NbIr2 (I41/amd)

The starting structure is a calculated one from the Alexandria database (agm003295953).

Structure relaxed by r2SCAN in the program VASP. Also run on that structure: v2-sregTM (VASP). Relaxed separately: PBEsol (Quantum ESPRESSO) and the machine-learned potential PET-OMat-S.

Computing times, on virtual CPUs of a shared Intel Xeon server
Method | k-points | One run
r2SCAN (VASP) | 8×8×8 | not given
PBEsol (Quantum ESPRESSO) | 8×8×8 | 2.3 min on 12 CPUs
OFR2 (VASP) | 8×8×8 | not given
v2-sregTM (VASP) | 8×8×8 | not given
PET-OMat-S | n/a | under 1 s on 1 CPU
PBEsol+DMFT (w2dynamics) | 10×10×10 | not given
One run is the wall time to compute the 12-atom cell from scratch, at fixed geometry with those k-points, plus any analysis of its bands, orbitals and charges, which differs between methods. DMFT's k-points and times are for primitive cells, which can have fewer atoms, and one run covers its bands and all the iterations of its loop.

v2-sregTM is a simplified and regularised form of Tao and Mo's meta-GGA. The density of states is a broadened average over interpolated bands, and can be 20% or more from the value at the Fermi level itself.

Property | r2SCAN | PBEsol | PET-OMat-S | v2-sregTM
Formation energy (eV/atom) | −0.654 | −0.578 | −0.555 | n/a
Volume per atom (Å³) | 15.28 | 14.99 | 15.56 | n/a
Bulk modulus (GPa) | n/a | n/a | 280 | n/a
Density of states within 0.4 eV of E_F (states/eV per atom) | 0.56 | 0.61 | n/a | 0.61

It has no band gap in r2SCAN, and the states at the Fermi level are mainly Ir d and Nb d. Dynamical mean-field theory (PBEsol+DMFT in w2dynamics; U = 3 eV and J = 0.48 eV on Nb d) describes the paramagnet at 600 K. Such results depend on U and J. The paramagnet is a Fermi liquid. It has a mass enhancement of 1.0 and no large unscreened d moment.

At 0 K, PET-OMat-S finds no imaginary vibration in a supercell of 48 atoms.

The crystal is tetragonal (I41/amd). Its primitive cell in POSCAR format:
NbIr2
1.0
0 -3.8998 0
-3.8998 0 0
1.9499 -1.9499 -12.0568
Nb Ir
4 8
Direct
0.9217 0.0783 0.1565
0.8283 0.6717 0.3435
0.6717 0.8283 0.6565
0.0783 0.9217 0.8435
0.7504 0.2496 0.4992
0.9996 0.5004 0.0008
0.5004 0.9996 0.9992
0.2496 0.7504 0.5008
0.4171 0.5829 0.1657
0.3329 0.1671 0.3343
0.1671 0.3329 0.6657
0.5829 0.4171 0.8343